Relaxed structures: FePt3

In FePt3, one Fe atom in 8 was replaced by Na, Nb or Hf. All runs used one cell of 32 atoms, in which the atoms and the lattice relaxed.

Na substituting for Fe in FePt3 (P4/mmm), 1 in 8, spin-polarized, relaxed in r2SCAN:
{"group": "I4/mmm", "cell": {"a": 7.812, "c": 15.442}, "sites": [["Fe", "2b", 0, 0, 0.5], ["Fe", "4c", 0, 0.5, 0], ["Fe", "4d", 0, 0.5, 0.25], ["Fe", "4e", 0, 0, 0.2471], ["Na", "2a", 0, 0, 0], ["Pt", "8f", 0.25, 0.25, 0.25], ["Pt", "8h", 0.2464, 0.2464, 0.5], ["Pt", "16n", 0, 0.2488, 0.3743], ["Pt", "16n", 0, 0.2543, 0.1267]]}

Na substituting for Fe in FePt3 (P4/mmm), 1 in 8, spin-polarized, relaxed in PBEsol:
{"group": "I4/mmm", "cell": {"a": 7.747, "c": 15.36}, "sites": [["Fe", "2b", 0, 0, 0.5], ["Fe", "4c", 0, 0.5, 0], ["Fe", "4d", 0, 0.5, 0.25], ["Fe", "4e", 0, 0, 0.2476], ["Na", "2a", 0, 0, 0], ["Pt", "8f", 0.25, 0.25, 0.25], ["Pt", "8h", 0.2462, 0.2462, 0.5], ["Pt", "16n", 0, 0.2491, 0.3744], ["Pt", "16n", 0, 0.2539, 0.1266]]}

Na substituting for Fe in FePt3 (P4/mmm), 1 in 8, spin-polarized, relaxed in r2SCAN+rVV10:
{"group": "I4/mmm", "cell": {"a": 7.782, "c": 15.386}, "sites": [["Fe", "2b", 0, 0, 0.5], ["Fe", "4c", 0, 0.5, 0], ["Fe", "4d", 0, 0.5, 0.25], ["Fe", "4e", 0, 0, 0.2473], ["Na", "2a", 0, 0, 0], ["Pt", "8f", 0.25, 0.25, 0.25], ["Pt", "8h", 0.2467, 0.2467, 0.5], ["Pt", "16n", 0, 0.2489, 0.3743], ["Pt", "16n", 0, 0.2539, 0.1266]]}

Nb substituting for Fe in FePt3 (P4/mmm), 1 in 8, spin-polarized, relaxed in r2SCAN:
{"group": "I4/mmm", "cell": {"a": 7.808, "c": 15.519}, "sites": [["Fe", "2b", 0, 0, 0.5], ["Fe", "4c", 0, 0.5, 0], ["Fe", "4d", 0, 0.5, 0.25], ["Fe", "4e", 0, 0, 0.251], ["Nb", "2a", 0, 0, 0], ["Pt", "8f", 0.25, 0.25, 0.25], ["Pt", "8h", 0.2497, 0.2497, 0.5], ["Pt", "16n", 0, 0.25, 0.1255], ["Pt", "16n", 0, 0.25, 0.3746]]}

Nb substituting for Fe in FePt3 (P4/mmm), 1 in 8, spin-polarized, relaxed in PBEsol:
{"group": "I4/mmm", "cell": {"a": 7.754, "c": 15.399}, "sites": [["Fe", "2b", 0, 0, 0.5], ["Fe", "4c", 0, 0.5, 0], ["Fe", "4d", 0, 0.5, 0.25], ["Fe", "4e", 0, 0, 0.2509], ["Nb", "2a", 0, 0, 0], ["Pt", "8f", 0.25, 0.25, 0.25], ["Pt", "8h", 0.2494, 0.2494, 0.5], ["Pt", "16n", 0, 0.2499, 0.3746], ["Pt", "16n", 0, 0.2503, 0.1256]]}

Nb substituting for Fe in FePt3 (P4/mmm), 1 in 8, spin-polarized, relaxed in r2SCAN+rVV10:
{"group": "I4/mmm", "cell": {"a": 7.779, "c": 15.463}, "sites": [["Fe", "2b", 0, 0, 0.5], ["Fe", "4c", 0, 0.5, 0], ["Fe", "4d", 0, 0.5, 0.25], ["Fe", "4e", 0, 0, 0.2509], ["Nb", "2a", 0, 0, 0], ["Pt", "8f", 0.25, 0.25, 0.25], ["Pt", "8h", 0.2496, 0.2496, 0.5], ["Pt", "16n", 0, 0.25, 0.3746], ["Pt", "16n", 0, 0.2501, 0.1256]]}

Hf substituting for Fe in FePt3 (P4/mmm), 1 in 8, spin-polarized, relaxed in r2SCAN:
{"group": "I4/mmm", "cell": {"a": 7.823, "c": 15.524}, "sites": [["Fe", "2b", 0, 0, 0.5], ["Fe", "4c", 0, 0.5, 0], ["Fe", "4d", 0, 0.5, 0.25], ["Fe", "4e", 0, 0, 0.2499], ["Hf", "2a", 0, 0, 0], ["Pt", "8f", 0.25, 0.25, 0.25], ["Pt", "8h", 0.2475, 0.2475, 0.5], ["Pt", "16n", 0, 0.2494, 0.3742], ["Pt", "16n", 0, 0.2525, 0.1264]]}

Hf substituting for Fe in FePt3 (P4/mmm), 1 in 8, spin-polarized, relaxed in PBEsol:
{"group": "I4/mmm", "cell": {"a": 7.766, "c": 15.415}, "sites": [["Fe", "2b", 0, 0, 0.5], ["Fe", "4c", 0, 0.5, 0], ["Fe", "4d", 0, 0.5, 0.25], ["Fe", "4e", 0, 0, 0.25], ["Hf", "2a", 0, 0, 0], ["Pt", "8f", 0.25, 0.25, 0.25], ["Pt", "8h", 0.2472, 0.2472, 0.5], ["Pt", "16n", 0, 0.2494, 0.3742], ["Pt", "16n", 0, 0.2527, 0.1265]]}

Hf substituting for Fe in FePt3 (P4/mmm), 1 in 8, spin-polarized, relaxed in r2SCAN+rVV10:
{"group": "I4/mmm", "cell": {"a": 7.794, "c": 15.468}, "sites": [["Fe", "2b", 0, 0, 0.5], ["Fe", "4c", 0, 0.5, 0], ["Fe", "4d", 0, 0.5, 0.25], ["Fe", "4e", 0, 0, 0.2499], ["Hf", "2a", 0, 0, 0], ["Pt", "8f", 0.25, 0.25, 0.25], ["Pt", "8h", 0.2475, 0.2475, 0.5], ["Pt", "16n", 0, 0.2494, 0.3742], ["Pt", "16n", 0, 0.2525, 0.1264]]}
